Relaxed structures: VSnSe4

Biaxial strain was applied to a sheet of VSnSe4 in its plane. Positive strain is tensile. Only the atoms relaxed in the strained cells.

A sheet of VSnSe4, -1.6% biaxial strain in its plane, spin-polarized, relaxed in PBEsol (VASP):
6
Lattice="6.4724 0 0 0 3.4204 0 0 0 16.1343" pbc="T T F"
Se 1.869 0 6.479
Se 5.478 1.71 6.554
V 0 0 8.067
Sn 3.236 1.71 8.067
Se 0.994 1.71 9.58
Se 4.603 0 9.655

A sheet of VSnSe4, -0.8% biaxial strain in its plane, spin-polarized, relaxed in PBEsol (VASP):
6
Lattice="6.525 0 0 0 3.4482 0 0 0 16.1343" pbc="T T F"
Se 1.882 0 6.492
Se 5.526 1.724 6.564
V 0 0 8.067
Sn 3.262 1.724 8.067
Se 4.643 0 9.642
Se 0.999 1.724 9.571

A sheet of VSnSe4, +0.8% biaxial strain in its plane, spin-polarized, relaxed in PBEsol (VASP):
6
Lattice="6.6302 0 0 0 3.5038 0 0 0 16.1343" pbc="T T F"
Se 1.928 0 6.521
Se 5.611 1.752 6.582
V 0 0 8.067
Sn 3.315 1.752 8.067
Se 4.702 0 9.614
Se 1.019 1.752 9.552

A sheet of VSnSe4, +1.6% biaxial strain in its plane, spin-polarized, relaxed in PBEsol (VASP):
6
Lattice="6.6828 0 0 0 3.5316 0 0 0 16.1343" pbc="T T F"
Se 1.941 0 6.534
Se 5.659 1.766 6.593
V 0 0 8.067
Sn 3.341 1.766 8.067
Se 1.024 1.766 9.542
Se 4.742 0 9.6
